Relaxed structures: Cd2Hg2Se3Te

One point defect at a time was put into Cd2Hg2Se3Te: Hg-on-Cd antisite (next to 1 Se and 3 Te); Hg vacancy (next to 4 Se); H interstitial. The perfect cell has 32 atoms. Its lattice was held, and the atoms relaxed.

Cd2Hg2Se3Te (P3m1), relaxed in r2SCAN+D3(BJ)-ATM:
{"group": "P3m1", "cell": {"a": 4.409, "c": 14.42}, "sites": [["Cd", "1b", "1/3", "2/3", 0.7365], ["Cd", "1c", "2/3", "1/3", 0.4973], ["Hg", "1b", "1/3", "2/3", 0.2549], ["Hg", "1c", "2/3", "1/3", 0.0098], ["Se", "1b", "1/3", "2/3", 0.0694], ["Se", "1b", "1/3", "2/3", 0.5536], ["Se", "1c", "2/3", "1/3", 0.3134], ["Te", "1c", "2/3", "1/3", 0.8135]]}

A neutral Hg-on-Cd antisite (next to 1 Se and 3 Te) in Cd2Hg2Se3Te (P3m1), 32-atom cell, relaxed in r2SCAN:
{"group": "P3m1", "cell": {"a": 8.856, "c": 14.487}, "sites": [["Cd", "1b", "1/3", "2/3", 0.4968], ["Cd", "3d", 0.0016, 0.5008, 0.7358], ["Cd", "3d", 0.3328, 0.1664, 0.4972], ["Hg", "1a", 0, 0, 0.2548], ["Hg", "1a", 0, 0, 0.7389], ["Hg", "1b", "1/3", "2/3", 0.0107], ["Hg", "3d", 0.3331, 0.1666, 0.0098], ["Hg", "3d", 0.5001, 0.0001, 0.2549], ["Se", "1a", 0, 0, 0.0693], ["Se", "1a", 0, 0, 0.5537], ["Se", "1b", "1/3", "2/3", 0.3131], ["Se", "3d", 0, 0.5, 0.5533], ["Se", "3d", 0.3333, 0.1666, 0.3133], ["Se", "3d", 0.5001, 0.0002, 0.0695], ["Te", "1b", "1/3", "2/3", 0.8139], ["Te", "3d", 0.3357, 0.1678, 0.8135]]}

A neutral Hg-on-Cd antisite (next to 1 Se and 3 Te) in Cd2Hg2Se3Te (P3m1), 32-atom cell, relaxed in PBEsol:
{"group": "P3m1", "cell": {"a": 8.776, "c": 14.354}, "sites": [["Cd", "1b", "1/3", "2/3", 0.497], ["Cd", "3d", 0.0014, 0.5007, 0.7358], ["Cd", "3d", 0.3327, 0.1663, 0.4973], ["Hg", "1a", 0, 0, 0.2548], ["Hg", "1a", 0, 0, 0.739], ["Hg", "1b", "1/3", "2/3", 0.0104], ["Hg", "3d", 0.3333, 0.1667, 0.0097], ["Hg", "3d", 0.5001, 0.0001, 0.2551], ["Se", "1a", 0, 0, 0.0691], ["Se", "1a", 0, 0, 0.554], ["Se", "1b", "1/3", "2/3", 0.313], ["Se", "3d", 0.3332, 0.1666, 0.3132], ["Se", "3d", 0.5, 0, 0.5532], ["Se", "3d", 0.5, 0.0001, 0.0695], ["Te", "1b", "1/3", "2/3", 0.8139], ["Te", "3d", 0.3359, 0.1679, 0.8136]]}

A neutral Hg vacancy (next to 4 Se) in Cd2Hg2Se3Te (P3m1), 32-atom cell, relaxed in r2SCAN:
{"group": "P3m1", "cell": {"a": 8.856, "c": 14.487}, "sites": [["Cd", "1a", 0, 0, 0.7327], ["Cd", "1b", "1/3", "2/3", 0.4873], ["Cd", "3d", 0.0054, 0.5027, 0.7326], ["Cd", "3d", 0.3334, 0.1667, 0.4884], ["Hg", "1b", "1/3", "2/3", 0.0295], ["Hg", "3d", 0.3161, 0.158, 0.0143], ["Hg", "3d", 0.5117, 0.0234, 0.2654], ["Se", "1a", 0, 0, 0.0853], ["Se", "1a", 0, 0, 0.5515], ["Se", "1b", "1/3", "2/3", 0.3043], ["Se", "3d", 0.0005, 0.5003, 0.5505], ["Se", "3d", 0.3135, 0.1568, 0.3065], ["Se", "3d", 0.5028, 0.0055, 0.071], ["Te", "1b", "1/3", "2/3", 0.8197], ["Te", "3d", 0.3344, 0.1672, 0.8139]]}

A neutral Hg vacancy (next to 4 Se) in Cd2Hg2Se3Te (P3m1), 32-atom cell, relaxed in PBEsol:
{"group": "P3m1", "cell": {"a": 8.776, "c": 14.354}, "sites": [["Cd", "1a", 0, 0, 0.7324], ["Cd", "1b", "1/3", "2/3", 0.488], ["Cd", "3d", 0.0032, 0.5016, 0.7328], ["Cd", "3d", 0.3334, 0.1667, 0.4877], ["Hg", "1b", "1/3", "2/3", 0.0242], ["Hg", "3d", 0.3167, 0.1584, 0.0155], ["Hg", "3d", 0.5109, 0.0218, 0.2651], ["Se", "1a", 0, 0, 0.088], ["Se", "1a", 0, 0, 0.5511], ["Se", "1b", "1/3", "2/3", 0.3044], ["Se", "3d", 0, 0.5, 0.5505], ["Se", "3d", 0.3116, 0.1558, 0.3054], ["Se", "3d", 0.5023, 0.0045, 0.0716], ["Te", "1b", "1/3", "2/3", 0.8189], ["Te", "3d", 0.3336, 0.1668, 0.8152]]}

A neutral H interstitial in Cd2Hg2Se3Te (P3m1), 32-atom cell, relaxed in r2SCAN:
33
Lattice="4.4282 -7.6699 0 -8.8565 0 0 0 0 -14.4867" pbc="T T T"
Hg -6.645 -1.084 -14.449
Te -4.413 -5.077 -11.77
Te -0.014 -5.077 -11.767
Te -2.214 -1.207 -11.806
Te -6.643 -1.27 -11.673
Cd 2.216 -6.311 -10.663
Cd -4.372 -2.525 -10.654
Cd -0.057 -2.524 -10.654
Cd -2.214 -6.364 -10.647
Se -2.214 -6.357 -8.015
Se 2.215 -6.371 -8.026
Se -4.423 -2.529 -8.02
Se -0.004 -2.53 -8.021
Cd -4.426 -5.081 -7.217
Cd -0.002 -5.082 -7.218
Cd -2.213 -1.262 -7.208
Cd -6.642 -1.247 -7.241
Se -4.408 -5.082 -4.561
Se -0.016 -5.083 -4.562
Se -6.644 -1.258 -4.582
Se -2.213 -1.309 -4.545
Hg 2.216 -6.409 -4.015
Hg -2.211 -6.397 -3.772
Hg -4.458 -2.536 -3.745
Hg 0.028 -2.537 -3.74
Se 2.212 -5.982 -1.178
Se -2.217 -6.318 -1.05
Se -4.559 -2.481 -1.035
Se 0.127 -2.485 -1.032
H 2.222 -7.351 -0.623
Hg -4.32 -4.999 -0.096
Hg -0.114 -5.003 -0.091
Hg -2.217 -1.983 -0.045

A neutral H interstitial in Cd2Hg2Se3Te (P3m1), 32-atom cell, relaxed in PBEsol:
33
Lattice="4.388 -7.6002 0 -8.776 0 0 0 0 -14.3541" pbc="T T T"
Hg -6.582 -1.125 -14.341
Te -4.363 -5.033 -11.667
Te -0.024 -5.033 -11.668
Te -2.193 -1.195 -11.659
Te -6.58 -1.264 -11.58
Cd 2.195 -6.234 -10.574
Cd -4.345 -2.51 -10.55
Cd -0.041 -2.511 -10.552
Cd -2.193 -6.317 -10.547
Se 2.194 -6.305 -7.959
Se -2.194 -6.302 -7.94
Se -4.384 -2.506 -7.94
Se -0.003 -2.505 -7.941
Cd -4.386 -5.036 -7.154
Cd -0.001 -5.036 -7.155
Cd -6.582 -1.237 -7.166
Cd -2.194 -1.24 -7.153
Se -4.365 -5.03 -4.519
Se -0.025 -5.03 -4.519
Se -6.581 -1.251 -4.527
Se -2.192 -1.263 -4.509
Hg 2.194 -6.318 -3.923
Hg -2.196 -6.337 -3.735
Hg -4.396 -2.504 -3.721
Hg 0.012 -2.506 -3.719
Se 2.193 -5.919 -1.156
Se -2.196 -6.292 -1.038
Se -4.498 -2.471 -1.032
Se 0.108 -2.47 -1.031
H 2.193 -7.342 -0.673
Hg -4.268 -4.962 -0.101
Hg -0.125 -4.962 -0.102
Hg -2.197 -1.89 -0.004
